Computed properties of HfZrSi4 (Amm2)

HfZrSi4 was derived from HfTiSi4 (Amm2; itself made from TiSi2 by substitution) by replacing Ti by Zr.

VASP relaxed the cell in PBE, with PBE PAW potentials (Si, Zr_sv, Hf_pv), a 450 eV cutoff, Gaussian smearing of 0.1 eV. A copy was also relaxed with the machine-learned potential MACE-MPA-0.

Computing times, on virtual CPUs of a shared server
Method | k-points | One run
PBE (VASP) | 11×11×11 | 3.2 min on 1 CPU
MACE-MPA-0 | n/a | under 1 s on 1 CPU
One run is the wall time to compute the 6-atom cell from scratch, at fixed geometry with those k-points, plus any analysis of its bands, orbitals and charges, which differs between methods.

The density of states is a broadened average over interpolated bands, and can be 20% or more from the value at the Fermi level itself.

The crystal is orthorhombic (Amm2). Its primitive cell in fractional coordinates:
a, b, c = 3.695, 3.666, 7.578 Å; α, β, γ = 90°, 104.11°, 90°
Si 0.4451 0.5 0.8902
Si 0.5523 0 0.1046
Si 0.7508 0.5 0.5016
Si 0.2514 0 0.5028
Zr 0.1057 0.5 0.2113
Hf 0.8947 0 0.7895

Formation energy (eV/atom): PBE gives −0.614, MACE-MPA-0 gives −0.622
Volume per atom (Å³): PBE gives 16.60, MACE-MPA-0 gives 16.40
Bulk modulus (GPa): MACE-MPA-0 gives 145
Density of states at E_F (states/eV per atom): PBE gives 0.23

It has no band gap in PBE, and the states at the Fermi level are mainly Zr d, Hf d and Si p.

At 0 K, MACE-MPA-0 finds no imaginary vibration in a supercell of 24 atoms.